Relaxed structures: PdSi

In PdSi, one Si atom in 16 was replaced by Ge, As or Sn. All runs used one cell of 32 atoms, in which the atoms and the lattice relaxed.

PdSi (P213), relaxed in r2SCAN (VASP):
{"group": "P2_13", "cell": {"a": 4.844}, "sites": [["Pd", "4a", 0.0903, 0.9097, 0.4097], ["Si", "4a", 0.0951, 0.4049, 0.5951]]}

Ge substituting for Si in PdSi (P213), 1 in 16, relaxed in r2SCAN (VASP):
{"group": "R3", "cell": {"a": 13.671, "c": 8.492}, "sites": [["Ge", "3a", 0, 0, 0.5959], ["Pd", "3a", 0, 0, 0.9219], ["Pd", "9b", 0.052, 0.6951, 0.6973], ["Pd", "9b", 0.0564, 0.2052, 0.7026], ["Pd", "9b", 0.1397, 0.0235, 0.3522], ["Pd", "9b", 0.1429, 0.4474, 0.6953], ["Pd", "9b", 0.1676, 0.3364, 0.2425], ["Si", "9b", 0.0208, 0.3866, 0.135], ["Si", "9b", 0.0214, 0.8837, 0.1347], ["Si", "9b", 0.0345, 0.815, 0.4688], ["Si", "9b", 0.1654, 0.8319, 0.929], ["Si", "9b", 0.1875, 0.719, 0.4702]]}

Ge substituting for Si in PdSi (P213), 1 in 16, relaxed in PBE (VASP):
{"group": "R3", "cell": {"a": 13.781, "c": 8.554}, "sites": [["Ge", "3a", 0, 0, 0.5947], ["Pd", "3a", 0, 0, 0.9205], ["Pd", "9b", 0.0521, 0.6952, 0.6971], ["Pd", "9b", 0.0559, 0.2049, 0.7021], ["Pd", "9b", 0.1397, 0.0234, 0.3529], ["Pd", "9b", 0.1433, 0.4476, 0.6954], ["Pd", "9b", 0.1675, 0.3358, 0.243], ["Si", "9b", 0.0215, 0.3864, 0.1353], ["Si", "9b", 0.0221, 0.8842, 0.1352], ["Si", "9b", 0.0336, 0.814, 0.4694], ["Si", "9b", 0.1656, 0.832, 0.9277], ["Si", "9b", 0.1883, 0.719, 0.4703]]}

As substituting for Si in PdSi (P213), 1 in 16, relaxed in r2SCAN (VASP):
{"group": "R3", "cell": {"a": 13.646, "c": 8.56}, "sites": [["As", "3a", 0, 0, 0.8452], ["Pd", "3a", 0, 0, 0.1808], ["Pd", "9b", 0.0515, 0.6959, 0.9475], ["Pd", "9b", 0.0555, 0.2048, 0.9527], ["Pd", "9b", 0.1423, 0.0269, 0.5979], ["Pd", "9b", 0.1423, 0.447, 0.9434], ["Pd", "9b", 0.1678, 0.3364, 0.4949], ["Si", "9b", 0.0017, 0.5029, 0.8454], ["Si", "9b", 0.0214, 0.3865, 0.3849], ["Si", "9b", 0.0224, 0.8825, 0.3843], ["Si", "9b", 0.035, 0.8155, 0.7171], ["Si", "9b", 0.1878, 0.718, 0.7233]]}

As substituting for Si in PdSi (P213), 1 in 16, relaxed in PBE (VASP):
{"group": "R3", "cell": {"a": 13.76, "c": 8.61}, "sites": [["As", "3a", 0, 0, 0.5947], ["Pd", "3a", 0, 0, 0.9278], ["Pd", "9b", 0.052, 0.6955, 0.6975], ["Pd", "9b", 0.0553, 0.2044, 0.7012], ["Pd", "9b", 0.1415, 0.0258, 0.3497], ["Pd", "9b", 0.1428, 0.4475, 0.6935], ["Pd", "9b", 0.1678, 0.8322, 0.2457], ["Si", "9b", 0.0009, 0.502, 0.5939], ["Si", "9b", 0.0217, 0.3858, 0.1348], ["Si", "9b", 0.0227, 0.8834, 0.1351], ["Si", "9b", 0.0333, 0.814, 0.4685], ["Si", "9b", 0.1884, 0.7182, 0.4724]]}

Sn substituting for Si in PdSi (P213), 1 in 16, relaxed in r2SCAN (VASP):
{"group": "R3", "cell": {"a": 13.726, "c": 8.55}, "sites": [["Pd", "3a", 0, 0, 0.9253], ["Pd", "9b", 0.0502, 0.6965, 0.6991], ["Pd", "9b", 0.058, 0.2118, 0.706], ["Pd", "9b", 0.141, 0.0263, 0.3455], ["Pd", "9b", 0.143, 0.4499, 0.6941], ["Pd", "9b", 0.167, 0.3368, 0.2413], ["Si", "9b", 0.0223, 0.8814, 0.1319], ["Si", "9b", 0.0224, 0.3885, 0.1349], ["Si", "9b", 0.0384, 0.8161, 0.4671], ["Si", "9b", 0.1629, 0.8295, 0.9305], ["Si", "9b", 0.1873, 0.7214, 0.4754], ["Sn", "3a", 0, 0, 0.597]]}

Sn substituting for Si in PdSi (P213), 1 in 16, relaxed in PBE (VASP):
{"group": "R3", "cell": {"a": 13.849, "c": 8.594}, "sites": [["Pd", "3a", 0, 0, 0.1752], ["Pd", "9b", 0.0515, 0.6963, 0.9487], ["Pd", "9b", 0.0583, 0.2115, 0.9541], ["Pd", "9b", 0.1418, 0.0251, 0.5972], ["Pd", "9b", 0.1431, 0.4501, 0.9437], ["Pd", "9b", 0.1674, 0.3363, 0.4927], ["Si", "9b", 0.0222, 0.3868, 0.3846], ["Si", "9b", 0.0225, 0.8823, 0.3842], ["Si", "9b", 0.0358, 0.8137, 0.7178], ["Si", "9b", 0.1635, 0.83, 0.1788], ["Si", "9b", 0.1878, 0.7208, 0.7246], ["Sn", "3a", 0, 0, 0.8458]]}
